Relaxed structures: HfTiS2Se2

Biaxial strain was applied to a sheet of HfTiS2Se2 in its plane. Positive strain is tensile. Only the atoms relaxed in the strained cells.

A sheet of HfTiS2Se2, +1.5% biaxial strain in its plane, relaxed in PBE (VASP):
6
Lattice="3.6546 0 0 0 6.3239 0 0 0 16.051" pbc="T T F"
S 1.827 1.12 6.537
S 0 4.143 6.596
Hf 0 0.005 7.878
Ti 1.827 3.176 7.925
Se 0 2.152 9.494
Se 1.827 5.214 9.515

A sheet of HfTiS2Se2, +3% biaxial strain in its plane, relaxed in PBE (VASP):
6
Lattice="3.7086 0 0 0 6.4173 0 0 0 16.051" pbc="T T F"
S 1.854 1.132 6.564
S 0 4.208 6.62
Hf 0 0.008 7.881
Ti 1.854 3.225 7.918
Se 0 2.184 9.471
Se 1.854 5.287 9.492

A sheet of HfTiS2Se2, +6% biaxial strain in its plane, relaxed in PBE (VASP):
6
Lattice="3.8167 0 0 0 6.6042 0 0 0 16.051" pbc="T T F"
S 1.908 1.158 6.619
S 0 4.34 6.669
Hf 0 0.009 7.9
Ti 1.908 3.308 7.889
Se 0 2.255 9.423
Se 1.908 5.441 9.445
